Relaxed structures: NaAgClBr

Biaxial strain was applied to NaAgClBr in the (0001) plane. Positive strain is tensile. The atoms and the rest of the lattice relaxed, so that the only stress is the imposed one.

NaAgClBr (R3m), relaxed in PBE (VASP):
{"group": "R3m", "cell": {"a": 4.143, "c": 19.688}, "sites": [["Ag", "3a", 0, 0, 0.5017], ["Br", "3a", 0, 0, 0.7546], ["Cl", "3a", 0, 0, 0.2502], ["Na", "3a", 0, 0, 0.9936]]}

NaAgClBr (R3m), +1% biaxial strain in the (0001) plane, relaxed in PBE (VASP):
{"group": "R3m", "cell": {"a": 4.185, "c": 19.463}, "sites": [["Ag", "3a", 0, 0, 0.5013], ["Br", "3a", 0, 0, 0.7551], ["Cl", "3a", 0, 0, 0.2503], ["Na", "3a", 0, 0, 0.9933]]}

NaAgClBr (R3m), +2% biaxial strain in the (0001) plane, relaxed in PBE (VASP):
{"group": "R3m", "cell": {"a": 4.226, "c": 19.24}, "sites": [["Ag", "3a", 0, 0, 0.499], ["Br", "3a", 0, 0, 0.2444], ["Cl", "3a", 0, 0, 0.7496], ["Na", "3a", 0, 0, 0.007]]}

NaAgClBr (R3m), +3% biaxial strain in the (0001) plane, relaxed in PBE (VASP):
{"group": "R3m", "cell": {"a": 4.267, "c": 19.021}, "sites": [["Ag", "3a", 0, 0, 0.5005], ["Br", "3a", 0, 0, 0.7562], ["Cl", "3a", 0, 0, 0.2507], ["Na", "3a", 0, 0, 0.9926]]}

NaAgClBr (R3m), +3% biaxial strain in the (0001) plane, other dimensions held, relaxed in PBE (VASP):
{"group": "R3m", "cell": {"a": 4.267, "c": 19.688}, "sites": [["Ag", "3a", 0, 0, 0.4997], ["Br", "3a", 0, 0, 0.7572], ["Cl", "3a", 0, 0, 0.251], ["Na", "3a", 0, 0, 0.9921]]}
